Relaxed structures: Sn2PtS3Se3

One point defect at a time was put into a sheet of Sn2PtS3Se3: S vacancy (site 1 of 3); S-on-Sn antisite (next to 3 S and 3 Se); Se vacancy (site 1 of 3). The perfect cell has 27 atoms. Its lattice was held, and the atoms relaxed.

A sheet of Sn2PtS3Se3, relaxed in PBE:
27
Lattice="8.4219 7.3351 0 -10.5463 3.6752 0 0 0 16.2666" pbc="T T F"
Se -1.552 1.604 6.545
Se -2.26 5.274 6.545
Se -2.968 8.944 6.545
S -8.399 4.089 6.687
S 1.439 4.084 6.687
S 0.731 7.754 6.687
S -4.815 2.878 6.895
S -5.523 6.548 6.895
S 4.315 6.543 6.895
Pt -3.516 1.225 8.117
Sn -0.714 3.669 8.078
Pt -4.225 4.895 8.117
Pt 5.614 4.89 8.117
Sn -1.423 7.339 8.078
Sn 8.416 7.334 8.078
Sn -7.023 2.452 8.203
Sn -7.731 6.122 8.203
Sn 2.107 6.117 8.203
S -2.945 3.238 9.342
S -3.653 6.909 9.342
S 6.185 6.903 9.342
Se -6.151 4.523 9.712
Se 3.687 4.518 9.712
Se 2.979 8.188 9.712
Se 0.644 2.028 9.777
Se -0.064 5.698 9.777
Se -0.772 9.368 9.777

A neutral S vacancy (site 1 of 3) in a sheet of Sn2PtS3Se3, 27-atom cell, relaxed in PBE:
26
Lattice="8.4219 7.3351 0 -10.5463 3.6752 0 0 0 16.2666" pbc="T T F"
Se -1.571 1.6 6.538
Se -2.294 5.3 6.591
S 0.8 7.768 6.629
Se -2.99 8.908 6.591
S -8.413 4.08 6.714
S 1.423 4.088 6.714
S -4.848 2.775 6.858
S 4.246 6.626 6.858
S -5.473 6.557 6.973
Sn -1.291 7.364 7.924
Sn -0.731 3.652 8.103
Pt -4.254 4.867 8.088
Pt 5.576 4.905 8.088
Sn 8.393 7.344 8.103
Pt 4.89 8.557 8.122
Sn -7.014 2.464 8.22
Sn -7.706 6.127 8.216
Sn 2.12 6.109 8.22
S -2.945 3.232 9.343
S 6.182 6.91 9.343
Se -6.097 4.539 9.714
Se 3.744 4.524 9.714
Se 2.973 8.187 9.733
Se 0.668 2.032 9.792
Se -0.125 5.739 9.758
Se -0.813 9.307 9.758

A neutral S-on-Sn antisite (next to 3 S and 3 Se) in a sheet of Sn2PtS3Se3, 27-atom cell, relaxed in PBE:
27
Lattice="8.4219 7.3351 0 -10.5463 3.6752 0 0 0 16.2666" pbc="T T F"
Se -1.534 1.607 6.585
Se -2.281 5.255 6.578
S 0.701 7.749 6.633
Se -2.994 8.954 6.578
S -8.393 4.063 6.673
S 1.435 4.112 6.673
S -4.808 2.881 6.911
S 4.323 6.543 6.911
S -5.602 6.533 6.975
Pt -3.515 1.225 8.132
Sn -10.487 3.71 8.097
Sn -0.64 3.66 8.097
Pt -4.233 4.901 8.138
Sn 2.061 6.098 8.114
Sn -1.431 7.337 8.074
Pt -4.938 8.556 8.138
Sn 1.35 9.787 8.114
S -7.606 6.146 8.287
S -2.945 3.244 9.354
S -3.648 6.91 9.361
S 6.187 6.898 9.354
Se 3.627 4.36 9.641
Se -6.266 4.648 9.641
Se 2.955 8.184 9.674
Se 0.78 2.054 9.789
Se -0.054 5.719 9.774
Se -0.755 9.352 9.774

A neutral Se vacancy (site 1 of 3) in a sheet of Sn2PtS3Se3, 27-atom cell, relaxed in PBE:
26
Lattice="8.4219 7.3351 0 -10.5463 3.6752 0 0 0 16.2666" pbc="T T F"
Se -1.543 1.675 6.487
Se -2.934 8.882 6.487
S -8.363 4.096 6.724
S 1.395 4.06 6.748
S 0.681 7.761 6.748
S -4.845 2.903 6.843
S -5.541 6.513 6.843
S 4.323 6.544 6.831
Pt -3.499 1.249 8.034
Sn -10.523 3.68 8.032
Pt -4.198 4.9 7.962
Pt -4.907 8.549 8.034
Sn -0.621 3.528 8.232
Sn 2.125 6.12 8.152
Sn -1.388 7.504 8.232
Sn -6.947 2.555 8.326
Sn -7.622 6.054 8.326
S -2.969 3.325 9.176
S -3.643 6.819 9.176
S 6.219 6.91 9.246
Se 3.741 4.55 9.682
Se -0.111 5.689 9.735
Se 3.041 8.179 9.682
Se 0.634 1.976 9.855
Se -0.801 9.412 9.855
Se -6.581 4.44 10.102
